Orthorhombic CsFeGaF6 from first principles

The starting structure is that of CsNiGaF6 (Imma), with Ni replaced by Fe.

VASP relaxed the atoms and the lattice in PBE+U, with PBE PAW potentials (F, Fe_pv, Ga_d, Cs_sv), a 520 eV cutoff, Gaussian smearing of 0.05 eV, U = 5.3 eV on Fe d and 4×4×4 k-points along the computed cell's own vectors. r2SCAN was run once at that geometry, with no U, from the same starting spins. The spins are collinear and spin–orbit coupling is left out, so no moment has an orbital part. An atom's moment is the part within a sphere round it, so the atoms' moments needn't add up to the cell's. In a test, such moments on V to Ni lay typically 0.2 to 0.4 μB from measured ordered moments. In a test, a search of spin orders like the one below ended with antiparallel spins for three in four known antiferromagnets, and with parallel ones for seven in eight ferromagnets.

Computing times, on virtual CPUs of a shared Intel Xeon server
Method | k-points | Work | Runs | Total CPU time
PBE+U (VASP) | 4×4×4 | 1 cell of 18 atoms, relaxed | 5 | 4.6 h
r2SCAN (VASP) | 4×4×4 | 1 cell of 18 atoms, fixed geometry | 1 | 1.9 h
A total includes any relaxation, mostly from another method's geometry, and further runs for band edges, spin states, other properties or references, whose cells and meshes can differ.

The PBE+U formation energy is against the pure elements, each relaxed by the same method but with no U on Fe. It includes the fitted corrections of Wang et al. (2021) that the Materials Project uses: −0.462 eV for each F and −2.256 eV for each Fe. In a test on known compounds, such values lay typically 0.05 eV per atom from measured enthalpies, and over 0.18 in one case of ten. It doesn't show whether the crystal is stable against other compounds.

The crystal is orthorhombic (Imma). Its 18-atom cell in extended XYZ format, in Å:
18
Lattice="-3.7012 3.7743 5.31 3.7012 -3.7743 5.31 3.7012 3.7743 -5.31" pbc="T T T"
F 0 5.662 0.563
F 3.701 1.887 1.831
F 2.339 3.468 4.01
F 1.362 4.081 -1.3
F -2.339 3.468 4.01
F 2.339 0.307 4.01
F 3.701 -1.887 4.747
F 0 1.887 3.479
F 1.362 0.307 1.3
F 2.339 -0.307 6.61
F 6.041 0.307 1.3
F 1.362 3.468 1.3
Fe -1.851 1.887 2.655
Fe 1.851 1.887 2.655
Ga 0 3.774 0
Ga 0 0 0
Cs 0 1.887 6.654
Cs 3.701 1.887 -1.344

Spin moments in μB, in the same order of atoms:
PBE+U: 0.00 0.00 −0.01 0.01 0.01 −0.01 0.00 0.00 −0.01 0.01 0.01 −0.01 3.78 −3.78 0.00 0.00 0.00 0.00
r2SCAN: 0.00 0.00 −0.02 0.02 0.02 −0.02 0.00 0.00 −0.02 0.02 0.02 −0.02 3.70 −3.70 0.00 0.00 0.00 0.00

Net spin moment of the 18-atom cell: PBE+U gives 0.00 μB, r2SCAN gives 0.00 μB
Formation energy: PBE+U gives −2.929 eV/atom
Volume: PBE+U gives 16.48 Å³ per atom

In PBE+U the state given has antiparallel spins that cancel, and a gap at the computed k-points. Its spins started with sizes of 5 μB on Fe. The crystal was first relaxed from a start with parallel spins, and one other pattern of signs was then tried at that geometry. That lay 8 meV per atom of Fe below the first state, so it was relaxed in its turn and is the one given. The first had parallel spins, with a net moment of 8.00 μB for this cell. So small a difference leaves the true order open. The relaxation kept the symmetry of the atoms and their starting spins. Any distortions of under 0.02 Å were then averaged out.